Relaxed structures: CuCo3Ni2S8

One point defect at a time was put into CuCo3Ni2S8: Cu-on-Co antisite; Ni vacancy (6-fold site); Cu-on-Ni antisite (6-fold site). The perfect cell has 28 atoms. Its lattice was held, and the atoms relaxed.

CuCo3Ni2S8 (R3m), relaxed in r2SCAN:
{"group": "R3m", "cell": {"a": 6.622, "c": 16.336}, "sites": [["Co", "9b", 0.0005, 0.5003, 0.8743], ["Cu", "3a", 0, 0, 0.0001], ["Ni", "3a", 0, 0, 0.3745], ["Ni", "3a", 0, 0, 0.7489], ["S", "3a", 0, 0, 0.1364], ["S", "3a", 0, 0, 0.6145], ["S", "9b", 0.0226, 0.5113, 0.1285], ["S", "9b", 0.1819, 0.3637, 0.9525]]}

A neutral Cu-on-Co antisite in CuCo3Ni2S8 (R3m), 28-atom cell, relaxed in r2SCAN:
28
Lattice="-6.6217 0 0 -3.3108 5.7346 0 0 -3.823 -10.891" pbc="T T T"
Ni -6.614 -0.005 -10.235
Ni -3.299 -1.918 -9.545
S -1.518 -0.957 -8.835
S -5.083 -0.888 -8.812
S -6.552 1.793 -8.835
S -3.361 1.94 -8.698
Co -6.611 -1.92 -7.504
Cu -8.252 0.941 -7.504
Co -4.953 0.951 -7.504
S -6.535 -0.05 -6.265
S -3.353 0.155 -6.174
S -8.433 2.826 -6.174
S -4.81 2.777 -6.218
Cu -6.612 3.817 -5.428
Ni -3.321 1.917 -4.757
Ni -6.639 0.01 -4.112
S -4.864 1.039 -3.345
S -1.78 1.028 -3.32
S -3.332 3.693 -3.345
S -6.629 3.827 -3.207
Co -3.324 0.005 -2.048
Co -8.288 2.876 -2.048
Co -4.982 2.876 -2.049
S -3.329 1.922 -0.858
S -6.631 2.09 -0.782
S -8.133 4.695 -0.778
S -5.125 4.697 -0.782
Cu -0.005 0.003 -0.012

A neutral Cu-on-Co antisite in CuCo3Ni2S8 (R3m), 28-atom cell, relaxed in PBEsol:
28
Lattice="-6.5542 0 0 -3.2771 5.6761 0 0 -3.7841 -10.7641" pbc="T T T"
Ni -6.547 -0.004 -10.111
Ni -3.273 -1.894 -9.445
S -5.034 -0.878 -8.699
S -1.502 -0.946 -8.73
S -6.486 1.774 -8.73
S -3.34 1.928 -8.596
Co -6.547 -1.895 -7.417
Cu -8.17 0.933 -7.416
Co -4.909 0.941 -7.417
S -6.462 -0.053 -6.192
S -4.759 2.748 -6.151
S -3.326 0.157 -6.105
S -8.353 2.802 -6.105
Cu -6.542 3.777 -5.362
Ni -3.287 1.897 -4.698
Ni -6.563 0.005 -4.052
S -4.808 1.026 -3.298
S -1.76 1.016 -3.281
S -3.293 3.65 -3.298
S -6.558 3.786 -3.162
Co -3.286 0.008 -2.027
Co -8.204 2.842 -2.027
Co -4.925 2.843 -2.027
S -3.293 1.901 -0.857
S -6.561 2.073 -0.778
S -8.046 4.645 -0.777
S -5.075 4.646 -0.778
Cu -0.007 0.004 -0.019

A neutral Ni vacancy (6-fold site) in CuCo3Ni2S8 (R3m), 28-atom cell, relaxed in r2SCAN:
27
Lattice="-6.6217 0 0 -3.3108 5.7346 0 0 -3.823 -10.891" pbc="T T T"
Ni -3.311 -1.912 -9.461
S -5.058 -0.903 -8.773
S -1.564 -0.903 -8.773
S -6.622 1.806 -8.773
S -3.311 1.912 -8.71
Co -6.622 -1.896 -7.551
Co -8.264 0.948 -7.551
Co -4.98 0.948 -7.551
S -6.622 0 -6.325
S -3.311 0.176 -6.239
S -8.43 2.779 -6.239
S -4.814 2.779 -6.239
Cu -6.622 3.823 -5.433
Ni -3.311 1.912 -4.779
Ni -6.622 0 -4.118
S -4.855 1.02 -3.338
S -1.767 1.02 -3.338
S -3.311 3.694 -3.338
S -6.622 3.823 -3.194
Co -3.311 -0.023 -2.004
Co -8.257 2.879 -2.004
Co -4.986 2.879 -2.004
S -3.311 1.912 -0.831
S -6.622 2.083 -0.772
S -8.129 4.693 -0.772
S -5.114 4.693 -0.772
Cu -6.622 0 -0.079

A neutral Ni vacancy (6-fold site) in CuCo3Ni2S8 (R3m), 28-atom cell, relaxed in PBEsol:
27
Lattice="-6.5542 0 0 -3.2771 5.6761 0 0 -3.7841 -10.7641" pbc="T T T"
Ni -3.277 -1.892 -9.382
S -5.013 -0.89 -8.694
S -1.541 -0.89 -8.694
S -6.554 1.779 -8.694
S -3.277 1.892 -8.607
Co -6.554 -1.87 -7.48
Co -8.174 0.935 -7.48
Co -4.934 0.935 -7.48
S -6.554 0 -6.262
S -3.277 0.179 -6.179
S -8.348 2.748 -6.179
S -4.76 2.748 -6.179
Cu -6.554 3.784 -5.369
Ni -3.277 1.892 -4.716
Ni -6.554 0 -4.078
S -4.803 1.011 -3.282
S -1.752 1.011 -3.282
S -3.277 3.654 -3.282
S -6.554 3.784 -3.148
Co -3.277 -0.023 -1.973
Co -8.173 2.85 -1.973
Co -4.936 2.85 -1.973
S -3.277 1.892 -0.829
S -6.554 2.08 -0.725
S -8.03 4.636 -0.725
S -5.078 4.636 -0.725
Cu -6.554 0 -0.072

A neutral Cu-on-Ni antisite (6-fold site) in CuCo3Ni2S8 (R3m), 28-atom cell, relaxed in r2SCAN:
28
Lattice="-6.6217 0 0 -3.3108 5.7346 0 0 -3.823 -10.891" pbc="T T T"
Cu -6.622 0 -10.208
Ni -3.311 -1.912 -9.534
S -5.054 -0.905 -8.744
S -1.568 -0.905 -8.744
S -6.622 1.811 -8.744
S -3.311 1.912 -8.659
Co -6.622 -1.919 -7.482
Co -8.283 0.959 -7.482
Co -4.96 0.959 -7.482
S -6.622 0 -6.291
S -3.311 0.175 -6.211
S -8.428 2.78 -6.211
S -4.815 2.78 -6.211
Cu -6.622 3.823 -5.442
Ni -3.311 1.912 -4.773
Ni -6.622 0 -4.107
S -4.853 1.021 -3.359
S -1.769 1.021 -3.359
S -3.311 3.692 -3.359
S -6.622 3.823 -3.225
Co -3.311 -0.001 -2.072
Co -8.276 2.868 -2.072
Co -4.967 2.868 -2.072
S -3.311 1.912 -0.866
S -6.622 2.057 -0.82
S -8.151 4.706 -0.82
S -5.092 4.706 -0.82
Cu -6.622 0 -0.009

A neutral Cu-on-Ni antisite (6-fold site) in CuCo3Ni2S8 (R3m), 28-atom cell, relaxed in PBEsol:
28
Lattice="-6.5542 0 0 -3.2771 5.6761 0 0 -3.7841 -10.7641" pbc="T T T"
Cu -6.554 0 -10.087
Ni -3.277 -1.892 -9.427
S -5.004 -0.895 -8.637
S -1.55 -0.895 -8.637
S -6.554 1.79 -8.637
S -3.277 1.892 -8.552
Co -6.554 -1.895 -7.398
Co -8.195 0.948 -7.398
Co -4.913 0.948 -7.398
S -6.554 0 -6.228
S -3.277 0.176 -6.144
S -8.345 2.75 -6.144
S -4.764 2.75 -6.144
Cu -6.554 3.784 -5.379
Ni -3.277 1.892 -4.711
Ni -6.554 0 -4.063
S -4.803 1.011 -3.313
S -1.751 1.011 -3.313
S -3.277 3.654 -3.313
S -6.554 3.784 -3.18
Co -3.277 0.004 -2.049
Co -8.196 2.836 -2.049
Co -4.912 2.836 -2.049
S -3.277 1.892 -0.86
S -6.554 2.039 -0.814
S -8.066 4.657 -0.814
S -5.043 4.657 -0.814
Cu -6.554 0 -0.007
